Computed properties of Mg3Zr4Al (P4/mmm)

Mg3Zr4Al was built from Mg3Sc4Al (P4/mmm) by replacing Sc by Zr.

Our DFT code relaxed the cell in r2SCAN, with our DFT code's soft PAW datasets, plane waves to 500 eV, Gaussian smearing of 0.1 eV. That geometry also served for all-electron WC (FLEUR). A copy was also relaxed with PBEsol (our DFT code) and rVV10 (Quantum ESPRESSO).

Computing times, on virtual CPUs of a shared AMD EPYC server
Method | k-points | One run
r2SCAN (our DFT code) | 11×11×3 | 42 s on 1 CPU
PBEsol (our DFT code) | 11×11×3 | 24 s on 1 CPU
rVV10 (Quantum ESPRESSO) | 11×11×3 | not given
WC (FLEUR) | 11×11×3 | not given
SCAN (VASP) | 11×11×3 | not given
MS-B86bl (VASP) | 11×11×3 | not given
One run is the wall time to compute the 8-atom cell from scratch, at fixed geometry with those k-points, plus any analysis of its bands, orbitals and charges, which differs between methods.

The density of states is a broadened average over interpolated bands, and can be 20% or more from the value at the Fermi level itself.

The crystal is tetragonal (P4/mmm). Its primitive cell in POSCAR format:
Mg3Zr4Al
1.0
3.5022 0 0
0 3.5022 0
0 0 13.7991
Mg Al Zr
3 1 4
Direct
0.5 0.5 0
0.5 0.5 0.2545
0.5 0.5 0.7455
0.5 0.5 0.5
0 0 0.1287
0 0 0.8713
0 0 0.3813
0 0 0.6187

Property | Method and value
Formation energy (eV/atom) | r2SCAN gives −0.043, PBEsol gives −0.004, rVV10 gives −0.028
Volume per atom (Å³) | r2SCAN gives 21.16, PBEsol gives 20.59, rVV10 gives 21.18
Bulk modulus (GPa) | r2SCAN gives 81
Density of states at E_F (states/eV per atom) | r2SCAN gives 0.66, PBEsol gives 0.78, rVV10 gives 0.78, WC gives 0.79
Shear modulus (GPa) | r2SCAN gives 30
Highest phonon at Γ (cm⁻¹) | PBEsol gives 274

It has no band gap in r2SCAN, and the states at the Fermi level are mainly Zr d. The machine-learned potential SevenNet-0 has no result, as its cell changes shape by over a third as it relaxes.

At 0 K, PBEsol finds almost no stiffness against one strain.